LaMn5As3 (Cmcm)

The starting structure is that of LaCo5P3 (Cmcm), with Co replaced by Mn, and P replaced by As.

VASP relaxed the atoms and the lattice in PBE, with PBE PAW potentials (Mn_pv, As, La), a 520 eV cutoff, Gaussian smearing of 0.1 eV and 7×7×2 k-points along the computed cell's own vectors. The spins are collinear and spin–orbit coupling is left out, so no moment has an orbital part. An atom's moment is the part within a sphere round it, so the atoms' moments needn't add up to the cell's. In a test, such moments on V to Ni lay typically 0.2 to 0.4 μB from measured ordered moments. In a test, a search of spin orders like the one below ended with antiparallel spins for three in four known antiferromagnets, and with parallel ones for seven in eight ferromagnets.

Computing times, on virtual CPUs of a shared server
Method | k-points | Work | Runs | Total CPU time
PBE (VASP) | 7×7×2 | 1 cell of 18 atoms, relaxed | 9 | 12 h
A total includes any relaxation, mostly from another method's geometry, and further runs for band edges, spin states, other properties or references, whose cells and meshes can differ.

The PBE formation energy is against the pure elements, each relaxed by the same method, and has no fitted corrections. In a test on known compounds, such values lay typically 0.05 eV per atom from measured enthalpies, and over 0.18 in one case of ten. It doesn't show whether the crystal is stable against other compounds.

Net spin moment of the 18-atom cell: PBE gives 0.00 μB
Formation energy: PBE gives −0.406 eV/atom
Volume: PBE gives 15.82 Å³ per atom

In PBE the state given has antiparallel spins that cancel, and no gap or one of under 0.1 eV. Its spins started with sizes of 4 μB on Mn. The crystal was first relaxed from a start with parallel spins, and two other patterns of signs were then tried at that geometry. The lower lay 3 meV per atom of Mn below the first state, so it was relaxed in its turn and is the one given. The first had parallel spins, with a net moment of 21.29 μB for this cell. So small a difference leaves the true order open. The relaxation kept the symmetry of the atoms and their starting spins. Any distortions of under 0.02 Å were then averaged out.

The crystal is orthorhombic (Cmcm). Its 18-atom cell in POSCAR format:
LaMn5As3
1.0
1.8904 -6.2519 0
1.8904 6.2519 0
0 0 12.0482
Mn As La
10 6 2
Direct
0.0569 0.9431 0.1412
0.0569 0.9431 0.3588
0.6905 0.3095 0.4415
0.3095 0.6905 0.5585
0.3095 0.6905 0.9415
0.6905 0.3095 0.0585
0.5 0.5 0.5
0.5 0.5 0
0.9431 0.0569 0.6412
0.9431 0.0569 0.8588
0.624 0.376 0.25
0.376 0.624 0.75
0.1205 0.8795 0.5533
0.8795 0.1205 0.4467
0.8795 0.1205 0.0533
0.1205 0.8795 0.9467
0.34 0.66 0.25
0.66 0.34 0.75

Spin moments in μB, in the same order of atoms:
PBE: 2.23 −2.23 −1.96 −1.96 1.96 1.96 −1.85 1.85 −2.23 2.23 0.00 0.00 0.09 0.09 −0.09 −0.09 0.00 0.00